Relaxed structures: Co2NiAgAl4

In Co2NiAgAl4, one Co atom in 8 was replaced by Fe, Zn or Ir. All runs used one cell of 32 atoms, in which the atoms and the lattice relaxed.

Co2NiAgAl4 (C2/m), relaxed in r2SCAN:
{"group": "C2/m", "cell": {"a": 6.016, "b": 11.995, "c": 2.787, "beta": 90.02}, "sites": [["Ag", "2d", 0, 0.5, 0.5], ["Al", "8j", 0.2221, 0.1366, 0.0001], ["Co", "4h", 0, 0.266, 0.5], ["Ni", "2c", 0, 0, 0.5]]}

Co2NiAgAl4 (C2/m), relaxed in PBEsol:
{"group": "C2/m", "cell": {"a": 6.03, "b": 11.928, "c": 2.784, "beta": 90.01}, "sites": [["Ag", "2d", 0, 0.5, 0.5], ["Al", "8j", 0.2222, 0.1364, 0.0001], ["Co", "4h", 0, 0.2663, 0.5], ["Ni", "2c", 0, 0, 0.5]]}

Fe substituting for Co in Co2NiAgAl4 (C2/m), 1 in 8, spin-polarized, relaxed in r2SCAN:
32
Lattice="-2.9912 -5.8305 -2.9068 -2.9912 5.8305 -2.9068 5.9841 0 -5.8154" pbc="T T T"
Ni -0.007 -0.001 -10.175
Al 1.624 -4.254 -8.722
Al -1.365 -1.574 -8.72
Al 1.367 -1.575 -8.723
Al -1.367 1.577 -8.724
Al 1.373 1.582 -8.73
Al 1.631 4.249 -8.73
Co 0.001 -3.003 -7.268
Co 2.977 -2.822 -7.269
Ag -2.988 0.002 -7.268
Ni 0.001 0.011 -7.268
Ag 2.99 0.002 -7.268
Co 2.991 2.828 -7.253
Co 0.001 3.004 -7.268
Al -1.365 -1.575 -5.813
Al 1.367 -1.574 -5.816
Al -1.371 1.582 -5.806
Al 1.369 1.577 -5.813
Al -1.629 4.249 -5.807
Co 0.002 -3.002 -4.376
Co -2.991 -2.832 -4.36
Ag -2.991 -0.021 -4.36
Ni 0.009 -0.001 -4.362
Ag 2.992 -0.006 -4.361
Fe -2.991 2.814 -4.36
Co 0.016 3.008 -4.36
Al -1.62 -4.25 -2.9
Al -1.361 -1.583 -2.903
Al -1.371 1.58 -2.914
Al 1.369 1.576 -2.907
Al -1.629 4.248 -2.911
Ni 0 0.015 -1.454

Fe substituting for Co in Co2NiAgAl4 (C2/m), 1 in 8, spin-polarized, relaxed in PBEsol:
32
Lattice="-2.9852 -5.9862 -2.8001 -2.9852 5.9862 -2.8001 5.971 0 -5.6008" pbc="T T T"
Ni -0.004 0.008 -9.789
Al 1.661 -4.359 -8.408
Al -1.336 -1.631 -8.395
Al 1.336 -1.63 -8.396
Al -1.332 1.632 -8.402
Al 1.348 1.637 -8.401
Al 1.653 4.35 -8.393
Co 0 -3.18 -7.001
Co 2.996 -2.823 -7.003
Ag -2.988 -0.005 -7.003
Ni 0 0.017 -7.001
Ag 2.988 -0.005 -6.998
Co 2.984 2.812 -6.977
Co 0 3.174 -7.001
Al -1.335 -1.63 -5.606
Al 1.336 -1.631 -5.607
Al -1.347 1.637 -5.6
Al 1.333 1.632 -5.599
Co 0.002 -3.174 -4.224
Co -2.985 -2.786 -4.2
Ag -2.985 0.01 -4.2
Ni 0.005 0.008 -4.212
Ag 2.986 -0.003 -4.201
Fe -2.985 2.839 -4.2
Co -0.01 3.163 -4.198
Al -1.645 -4.353 -2.808
Al -1.332 -1.635 -2.81
Al 1.333 -1.637 -2.808
Al -1.34 1.633 -2.792
Al 1.325 1.627 -2.793
Al -1.653 4.352 -2.791
Ni 0 -0.049 -1.4

Fe substituting for Co in Co2NiAgAl4 (C2/m), 1 in 8, spin-polarized, relaxed in HSE06 (doubtful):
32
Lattice="-3.0142 -5.8823 -2.9106 -3.0142 5.8823 -2.9106 6.0282 0 -5.8211" pbc="T T T"
Ni -0.01 0.002 -10.173
Al 1.632 -4.286 -8.731
Al -1.381 -1.595 -8.726
Al 1.382 -1.598 -8.731
Al 1.382 1.607 -8.738
Al 1.643 4.277 -8.74
Co 0 -3.014 -7.276
Co 2.992 -2.861 -7.278
Ag -3.015 0.001 -7.274
Ni 0 0.012 -7.276
Ag 3.015 0.001 -7.278
Co 3.014 2.869 -7.25
Co 0 3.026 -7.276
Al -1.632 -4.286 -5.822
Al 1.63 -4.282 -5.822
Al -1.383 -1.598 -5.821
Al 1.38 -1.595 -5.827
Al -1.382 1.607 -5.815
Al 1.384 1.601 -5.82
Al -1.643 4.277 -5.813
Co 0 -3.014 -4.392
Co -3.014 -2.873 -4.366
Ag -3.014 -0.029 -4.366
Ni 0.01 0.002 -4.38
Ag 3.014 -0.004 -4.366
Fe -3.014 2.835 -4.366
Co 0.022 3.021 -4.364
Al -1.636 -4.279 -2.908
Al -1.374 -1.609 -2.907
Al -1.378 1.603 -2.913
Al -1.64 4.274 -2.914
Ni 0 0.025 -1.455

Zn substituting for Co in Co2NiAgAl4 (C2/m), 1 in 8, spin-polarized, relaxed in r2SCAN:
32
Lattice="-3.0304 -5.8497 -2.897 -3.0304 5.8497 -2.897 6.062 0 -5.7952" pbc="T T T"
Ni -0.016 -0.002 -10.174
Al 1.619 -4.259 -8.703
Al -1.381 -1.574 -8.698
Al 1.371 -1.573 -8.706
Al 1.287 1.527 -8.66
Al 1.595 4.306 -8.68
Ag 3.022 0.011 -7.262
Co 3.024 2.837 -7.303
Co 0.001 -2.997 -7.243
Co 2.998 -2.836 -7.247
Ag -3.021 0.011 -7.225
Ni 0.001 -0.037 -7.243
Co 0.001 3.013 -7.243
Al -1.617 -4.259 -5.784
Al 1.62 -4.27 -5.797
Al -1.37 -1.573 -5.78
Al 1.382 -1.574 -5.789
Al -1.286 1.527 -5.826
Al 1.412 1.58 -5.793
Co 0.008 -3.013 -4.286
Co -3.03 -2.811 -4.346
Ag -3.03 0.025 -4.346
Ni 0.018 -0.002 -4.312
Ag 3.031 0.019 -4.346
Zn -3.03 2.755 -4.346
Co 0.034 3.014 -4.343
Al -1.74 -4.307 -2.945
Al -1.423 -1.541 -2.917
Al 1.437 -1.544 -2.91
Al -1.607 4.309 -2.877
Al -1.29 1.543 -2.849
Ni 0 -0.006 -1.449

Zn substituting for Co in Co2NiAgAl4 (C2/m), 1 in 8, spin-polarized, relaxed in PBEsol:
32
Lattice="-3.0231 -5.9567 -2.819 -3.0231 5.9567 -2.819 6.0461 0 -5.6378" pbc="T T T"
Ni -0.005 0.01 -9.861
Al 1.634 -4.329 -8.458
Al -1.349 -1.621 -8.471
Al 1.348 -1.628 -8.473
Al 1.255 1.58 -8.404
Al 1.626 4.385 -8.433
Ag 3.01 0.006 -7.058
Co 3.02 2.796 -7.109
Co 0 -3.118 -7.047
Co 2.989 -2.81 -7.047
Ni 0 -0.08 -7.047
Ag -3.01 0.006 -7.036
Co 0 3.18 -7.047
Al -1.256 1.58 -5.691
Al -1.634 -4.329 -5.636
Al 1.639 -4.329 -5.634
Al -1.349 -1.628 -5.622
Al 1.349 -1.621 -5.624
Al 1.384 1.628 -5.642
Co 0.003 -3.16 -4.167
Co -3.023 -2.81 -4.229
Ag -3.023 0.031 -4.229
Ni 0.005 0.01 -4.234
Ag 3.023 0.033 -4.228
Zn -3.023 2.762 -4.229
Co 0.034 3.146 -4.229
Al -1.757 -4.376 -2.86
Al -1.397 -1.579 -2.847
Al 1.397 -1.572 -2.842
Al -1.266 1.58 -2.778
Al -1.626 4.377 -2.791
Ni 0 -0.034 -1.409

Zn substituting for Co in Co2NiAgAl4 (C2/m), 1 in 8, spin-polarized, relaxed in HSE06 (doubtful):
32
Lattice="-3.035 -5.88 -2.9334 -3.035 5.88 -2.9334 6.0666 0 -5.8633" pbc="T T T"
Ni -0.005 0 -10.242
Al 1.627 -4.289 -8.8
Al 1.39 -1.591 -8.801
Al 1.295 1.517 -8.729
Al 1.588 4.363 -8.744
Co 3.034 2.866 -7.392
Co -0.002 -3.003 -7.331
Co 3.059 -2.874 -7.333
Ni -0.002 -0.053 -7.331
Ag -3.034 0.005 -7.323
Ag 3.03 0.005 -7.34
Co -0.002 3.016 -7.331
Al -1.631 -4.289 -5.862
Al 1.621 -4.287 -5.867
Al -1.395 -1.591 -5.862
Al 1.396 -1.588 -5.862
Al -1.299 1.517 -5.933
Al 1.41 1.593 -5.862
Al 1.635 4.292 -5.867
Co -3.035 -2.842 -4.4
Ni 0.001 0 -4.42
Ag 3.033 0.031 -4.398
Ag -3.035 0.055 -4.4
Zn -3.035 2.822 -4.4
Co -0.028 3.006 -4.396
Co -0.003 -3.014 -4.337
Al -1.746 -4.362 -3.004
Al -1.44 -1.518 -2.989
Al 1.443 -1.517 -2.985
Al -1.29 1.518 -2.862
Al -1.596 4.362 -2.877
Ni 0 -0.028 -1.466

Ir substituting for Co in Co2NiAgAl4 (C2/m), 1 in 8, relaxed in r2SCAN:
32
Lattice="-3.0246 -6.0109 -2.8008 -3.0246 6.0109 -2.8008 6.0505 0 -5.603" pbc="T T T"
Ni -0.017 0.012 -9.79
Al 1.681 -4.364 -8.401
Al -1.349 -1.648 -8.394
Al 1.344 -1.648 -8.395
Al -1.345 1.65 -8.407
Al 1.307 1.617 -8.364
Al 1.657 4.403 -8.36
Co 0.001 -3.194 -7.003
Co 3.051 -2.821 -7.004
Ag -3.022 -0.005 -7.005
Ni 0.001 -0.034 -7.003
Ag 3.024 -0.005 -7.001
Co 3.023 2.808 -6.977
Co 0.001 3.212 -7.003
Al -1.343 -1.648 -5.611
Al 1.351 -1.648 -5.611
Al -1.305 1.617 -5.641
Al 1.347 1.65 -5.599
Co 0.003 -3.203 -4.228
Co -3.024 -2.797 -4.201
Ag -3.024 -0.02 -4.201
Ni 0.019 0.012 -4.215
Ag 3.025 0.024 -4.202
Ir -3.024 2.822 -4.201
Co -0.024 3.19 -4.201
Al -1.72 -4.396 -2.84
Al -1.36 -1.608 -2.846
Al 1.369 -1.608 -2.845
Al -1.304 1.615 -2.762
Al 1.345 1.647 -2.804
Al -1.664 4.403 -2.756
Ni 0 -0.038 -1.401

Ir substituting for Co in Co2NiAgAl4 (C2/m), 1 in 8, relaxed in PBEsol:
32
Lattice="-3.031 -5.9777 -2.7971 -3.031 5.9777 -2.7971 6.0628 0 -5.5953" pbc="T T T"
Ni -0.018 0.012 -9.776
Al 1.685 -4.342 -8.39
Al -1.354 -1.637 -8.382
Al 1.349 -1.637 -8.383
Al -1.349 1.638 -8.395
Al 1.312 1.606 -8.352
Al 1.657 4.383 -8.347
Co 0.001 -3.181 -6.993
Co 3.061 -2.804 -6.995
Ag -3.028 -0.005 -6.996
Ni 0.001 -0.034 -6.993
Ag 3.029 -0.005 -6.991
Co 3.03 2.789 -6.969
Co 0.001 3.198 -6.993
Al -1.348 -1.637 -5.604
Al 1.355 -1.637 -5.605
Al -1.311 1.606 -5.635
Al 1.35 1.638 -5.591
Co 0.002 -3.188 -4.22
Co -3.031 -2.776 -4.196
Ag -3.031 -0.014 -4.196
Ni 0.019 0.012 -4.211
Ag 3.032 0.025 -4.196
Ir -3.031 2.807 -4.196
Co -0.029 3.174 -4.195
Al -1.723 -4.375 -2.838
Al -1.367 -1.594 -2.844
Al 1.375 -1.595 -2.842
Al -1.308 1.602 -2.757
Al 1.347 1.635 -2.8
Al -1.664 4.383 -2.751
Ni 0 -0.046 -1.399

Ir substituting for Co in Co2NiAgAl4 (C2/m), 1 in 8, relaxed in HSE06:
32
Lattice="-2.968 -6.108 -2.7995 -2.968 6.108 -2.7995 5.9375 0 -5.6005" pbc="T T T"
Ni -0.024 0.023 -9.788
Al 1.631 -4.425 -8.4
Al -1.336 -1.681 -8.392
Al 1.33 -1.678 -8.394
Al 1.291 1.646 -8.358
Al 1.613 4.464 -8.354
Co 0.001 -3.229 -7
Co 2.996 -2.882 -7.002
Ag -2.967 -0.009 -7.003
Ni 0.001 -0.04 -7
Ag 2.969 -0.009 -6.996
Co 2.964 2.862 -6.975
Co 0.001 3.247 -7
Al -1.63 -4.425 -5.599
Al 1.629 -4.424 -5.604
Al -1.329 -1.678 -5.605
Al 1.337 -1.681 -5.607
Al -1.289 1.646 -5.642
Al 1.341 1.684 -5.596
Co 0.006 -3.246 -4.224
Co -2.968 -2.843 -4.199
Ag -2.968 -0.003 -4.199
Ni 0.026 0.023 -4.212
Ag 2.969 0.025 -4.2
Ir -2.968 2.885 -4.199
Co -0.026 3.226 -4.198
Al -1.682 -4.462 -2.846
Al -1.347 -1.64 -2.848
Al 1.357 -1.644 -2.846
Al -1.286 1.646 -2.753
Al -1.62 4.468 -2.751
Ni 0 -0.06 -1.4
